Crystal record: ZnIn2SnP4 (I-42m)

The starting structure is a calculated one, made by putting other elements into a structure from the Materials Project or the Crystallography Open Database and relaxing it with the learned potential PET-OMat.

Method
Our DFT code relaxed the cell in r2SCAN, with our DFT code's soft PAW datasets, plane waves to 500 eV, Gaussian smearing of 0.02 eV. That geometry also served for the hybrid HSE06 (our DFT code). A copy was also relaxed with PBEsol (our DFT code).

Computing times, on virtual CPUs of a shared AMD EPYC server
Method | k-points | One run
r2SCAN (our DFT code) | 6×6×6 | 42 s on 1 CPU
PBEsol (our DFT code) | 6×6×6 | 34 s on 1 CPU
rSCAN (VASP) | 6×6×6 | not given
MGGAC (VASP) | 6×6×6 | not given
HSE06 (our DFT code) | 3×3×3 | 42 s on 1 CPU
HISS+SOC (our DFT code) | 3×3×3 | 2.8 min on 2 CPUs
One run is the wall time to compute the 8-atom cell from scratch, at fixed geometry with those k-points, plus any analysis of its bands, orbitals and charges, which differs between methods.

The formation energy's elemental references include orthorhombic P. For the thermal conductivity, force constants were fitted to randomly displaced supercells, with k-meshes of their own, for the phonons' Boltzmann equation with three-phonon, four-phonon and isotope scattering. The crystal is perfect, ordered and at its 0 K volume, and conduction and scattering by electrons are left out. With r2SCAN or PBEsol, half of about 90 measured crystals came within a fifth and nine in ten within a factor of 2, not counting the softest and most anharmonic, for which no value is given. A learned potential lacks long-range dipole forces, and is typically 10 to 25% from DFT.

Structure
The crystal is tetragonal (I-42m). Its primitive cell in fractional coordinates:
a, b, c = 7.089, 7.089, 7.089 Å; α, β, γ = 131.92°, 131.92°, 70.36°
P 0.8788 0.359 0
P 0.641 0.641 0.5198
P 0.359 0.8788 0
P 0.1212 0.1212 0.4802
Zn 0 0 0
In 0.25 0.75 0.5
In 0.75 0.25 0.5
Sn 0.5 0.5 0

Properties
Property | r2SCAN | HSE06 | PBEsol
Band gap (eV) | 1.08 | 1.47 | 0.63
Formation energy (eV/atom) | −0.318 | n/a | −0.193
Volume per atom (Å³) | 24.17 | n/a | 23.81
Mean lattice thermal conductivity at 300 K (W/(m K)) | 38.3 | n/a | n/a

In r2SCAN the gap is direct; the valence edge is mainly P p.

Stability
At 0 K, r2SCAN finds no imaginary vibration at the zone centre.